Relaxed structures: SnSiGe2

A uniaxial stress strained SnSiGe2 along [100]. Positive strain is tensile. Indices refer to the conventional cell of the ordered crystal (Cm). On the cubic axes of the simpler crystal in which Si and Sn aren't told apart, [100] is of the type <552>. The atoms and the rest of the lattice relaxed, so that the only stress is the imposed one.

SnSiGe2 (Cm), relaxed in LDA (GPAW):
{"group": "Cm", "cell": {"a": 21.147, "b": 4.081, "c": 7.075, "beta": 109.38}, "sites": [["Ge", "2a", 0.1206, 0.5, 0.6412], ["Ge", "2a", 0.13, 0, 0.1084], ["Ge", "2a", 0.2879, 0, 0.9347], ["Ge", "2a", 0.2952, 0.5, 0.4793], ["Ge", "2a", 0.4522, 0, 0.7733], ["Ge", "2a", 0.4648, 0.5, 0.3136], ["Si", "2a", 0.1667, 0, 0.8252], ["Si", "2a", 0.3329, 0, 0.6653], ["Si", "2a", 0.4995, 0, 0.5087], ["Sn", "2a", 0.0008, 0, 0.9952], ["Sn", "2a", 0.1659, 0.5, 0.3395], ["Sn", "2a", 0.3335, 0.5, 0.1657]]}

SnSiGe2 (Cm), -1% uniaxial strain along [100], relaxed in LDA (GPAW):
{"group": "Cm", "cell": {"a": 20.936, "b": 4.084, "c": 7.086, "beta": 109.07}, "sites": [["Ge", "2a", 0.1208, 0.5, 0.642], ["Ge", "2a", 0.1303, 0, 0.1087], ["Ge", "2a", 0.2882, 0, 0.9352], ["Ge", "2a", 0.2953, 0.5, 0.4796], ["Ge", "2a", 0.4524, 0, 0.7737], ["Ge", "2a", 0.4651, 0.5, 0.3142], ["Si", "2a", 0.1667, 0, 0.8251], ["Si", "2a", 0.3327, 0, 0.6646], ["Si", "2a", 0.4995, 0, 0.5083], ["Sn", "2a", 0.0004, 0, 0.9946], ["Sn", "2a", 0.1655, 0.5, 0.3387], ["Sn", "2a", 0.3333, 0.5, 0.1654]]}

SnSiGe2 (Cm), +1% uniaxial strain along [100], relaxed in LDA (GPAW):
{"group": "Cm", "cell": {"a": 21.272, "b": 4.078, "c": 7.065, "beta": 109.02}, "sites": [["Ge", "2a", 0.1203, 0.5, 0.6003], ["Ge", "2a", 0.1298, 0, 0.1517], ["Ge", "2a", 0.2875, 0, 0.6409], ["Ge", "2a", 0.2951, 0.5, 0.1114], ["Ge", "2a", 0.452, 0, 0.131], ["Ge", "2a", 0.4645, 0.5, 0.616], ["Si", "2a", 0.1668, 0, 0.5081], ["Si", "2a", 0.3331, 0, 0.0002], ["Si", "2a", 0.4996, 0, 0.49], ["Sn", "2a", 0.0011, 0, 0.0065], ["Sn", "2a", 0.1663, 0.5, 0.9924], ["Sn", "2a", 0.3338, 0.5, 0.5015]]}

SnSiGe2 (Cm), +2% uniaxial strain along [100], relaxed in LDA (GPAW):
{"group": "Cm", "cell": {"a": 21.354, "b": 4.075, "c": 7.056, "beta": 108.36}, "sites": [["Ge", "2a", 0.0357, 0, 0.3839], ["Ge", "2a", 0.0482, 0.5, 0.8689], ["Ge", "2a", 0.205, 0, 0.8883], ["Ge", "2a", 0.2128, 0.5, 0.3591], ["Ge", "2a", 0.3704, 0.5, 0.8483], ["Ge", "2a", 0.3798, 0, 0.3994], ["Si", "2a", 0.0003, 0.5, 0.5103], ["Si", "2a", 0.1667, 0.5, 0.0001], ["Si", "2a", 0.3332, 0.5, 0.492], ["Sn", "2a", 0.166, 0, 0.4985], ["Sn", "2a", 0.3333, 0, 0.0076], ["Sn", "2a", 0.4985, 0.5, 0.9935]]}

SnSiGe2 (Cm), +2% uniaxial strain along [100], other dimensions held, relaxed in LDA (GPAW):
{"group": "Cm", "cell": {"a": 21.442, "b": 4.081, "c": 7.09, "beta": 108.76}, "sites": [["Ge", "2a", 0.1203, 0.5, 0.6009], ["Ge", "2a", 0.1295, 0, 0.1515], ["Ge", "2a", 0.2873, 0, 0.6407], ["Ge", "2a", 0.295, 0.5, 0.1117], ["Ge", "2a", 0.4519, 0, 0.1311], ["Ge", "2a", 0.4643, 0.5, 0.6161], ["Si", "2a", 0.1668, 0, 0.5078], ["Si", "2a", 0.3333, 0, 0.9998], ["Si", "2a", 0.4997, 0, 0.4899], ["Sn", "2a", 0.0013, 0, 0.0064], ["Sn", "2a", 0.1667, 0.5, 0.9928], ["Sn", "2a", 0.3339, 0.5, 0.5015]]}
